Relaxed structures: Pb2SbTaO6

In Pb2SbTaO6, every Ta atom was replaced by V or Nb. Each began in the structure of Pb2SbTaO6, and the atoms and the lattice relaxed within its symmetry.

Pb2SbTaO6 (Amm2), unstable to distortion according to a learned potential, relaxed in PBEsol (VASP):
{"group": "Amm2", "cell": {"a": 8.132, "b": 6.181, "c": 6.118}, "sites": [["O", "4c", 0.2269, 0, 0.5765], ["O", "4d", 0, 0.2394, 0.2955], ["O", "4e", 0.5, 0.2082, 0.7933], ["Pb", "4c", 0.2707, 0, 0.9484], ["Sb", "2b", 0.5, 0, 0.5044], ["Ta", "2a", 0, 0, 0.4824]]}

Pb2SbVO6 (Amm2), spin-polarized, unstable to distortion according to a learned potential, relaxed in PBEsol (VASP):
{"group": "Amm2", "cell": {"a": 8.075, "b": 5.625, "c": 5.682}, "sites": [["O", "4c", 0.2445, 0, 0.546], ["O", "4d", 0, 0.2471, 0.7827], ["O", "4e", 0.5, 0.2408, 0.7831], ["Pb", "4c", 0.2272, 0, 0.9796], ["Sb", "2b", 0.5, 0, 0.5195], ["V", "2a", 0, 0, 0.5117]]}

Pb2SbVO6 (Amm2), held on the lattice of Pb2SbTaO6, relaxed in PBEsol (VASP):
{"group": "Amm2", "cell": {"a": 8.132, "b": 6.186, "c": 6.112}, "sites": [["O", "4c", 0.2122, 0, 0.5719], ["O", "4d", 0, 0.2225, 0.3085], ["O", "4e", 0.5, 0.2124, 0.7972], ["Pb", "4c", 0.2593, 0, 0.9418], ["Sb", "2b", 0.5, 0, 0.5065], ["V", "2a", 0, 0, 0.4689]]}
